Relaxed structures: SrPbTi2O6

A uniaxial stress strained SrPbTi2O6 along [001]. Positive strain is tensile. Indices refer to the conventional cell of the ordered crystal (Pmn21). On the cubic axes of the simpler crystal in which Sr and Pb aren't told apart, [001] is of the type <110>. The atoms and the rest of the lattice relaxed, so that the only stress is the imposed one.

SrPbTi2O6 (Imm2), -1.5% uniaxial strain along [001], relaxed in PBE:
{"group": "Pmn2_1", "cell": {"a": 7.875, "b": 5.635, "c": 5.634}, "sites": [["O", "2a", 0, 0.2501, 0.9818], ["O", "2a", 0, 0.7499, 0.4817], ["O", "4b", 0.2468, 0.0003, 0.2356], ["O", "4b", 0.2469, 0.5009, 0.2343], ["Pb", "2a", 0, 0.7502, 0.0362], ["Sr", "2a", 0, 0.2498, 0.52], ["Ti", "4b", 0.2488, 0.2501, 0.0204]]}

SrPbTi2O6 (Imm2), +1.5% uniaxial strain along [001], relaxed in PBE:
{"group": "Pmn2_1", "cell": {"a": 7.792, "b": 5.651, "c": 5.806}, "sites": [["O", "2a", 0, 0.25, 0.9713], ["O", "2a", 0, 0.75, 0.4777], ["O", "4b", 0.2448, 0.0015, 0.2309], ["O", "4b", 0.2448, 0.4987, 0.2307], ["Pb", "2a", 0, 0.7502, 0.0478], ["Sr", "2a", 0, 0.2499, 0.5287], ["Ti", "4b", 0.248, 0.2501, 0.0257]]}

SrPbTi2O6 (Imm2), +3% uniaxial strain along [001], relaxed in PBE:
{"group": "Pmn2_1", "cell": {"a": 7.751, "b": 5.664, "c": 5.892}, "sites": [["O", "2a", 0, 0.25, 0.9679], ["O", "2a", 0, 0.75, 0.475], ["O", "4b", 0.2445, 0.0024, 0.2288], ["O", "4b", 0.2446, 0.498, 0.2286], ["Pb", "2a", 0, 0.7502, 0.0531], ["Sr", "2a", 0, 0.2498, 0.5332], ["Ti", "4b", 0.2477, 0.2501, 0.028]]}

SrPbTi2O6 (Imm2), +3% uniaxial strain along [001], other dimensions held, relaxed in PBE:
{"group": "Pmn2_1", "cell": {"a": 7.829, "b": 5.642, "c": 5.892}, "sites": [["O", "2a", 0, 0.2501, 0.9718], ["O", "2a", 0, 0.75, 0.474], ["O", "4b", 0.2459, 0.0017, 0.2277], ["O", "4b", 0.246, 0.4989, 0.2276], ["Pb", "2a", 0, 0.7502, 0.0543], ["Sr", "2a", 0, 0.2498, 0.5348], ["Ti", "4b", 0.2477, 0.2503, 0.0273]]}
